Relaxed structures: YSc2N3

In YSc2N3, every Sc atom was replaced by Al, Ga or In. Each began in the structure of YSc2N3, and the atoms and the lattice relaxed within its symmetry.

YIn2N3 (P-3m1), held on the lattice of YSc2N3, relaxed in PBE:
{"group": "P-3m1", "cell": {"a": 3.288, "c": 8.047}, "sites": [["In", "2d", "1/3", "2/3", 0.6656], ["N", "1b", 0, 0, 0.5], ["N", "2d", "1/3", "2/3", 0.1692], ["Y", "1a", 0, 0, 0]]}
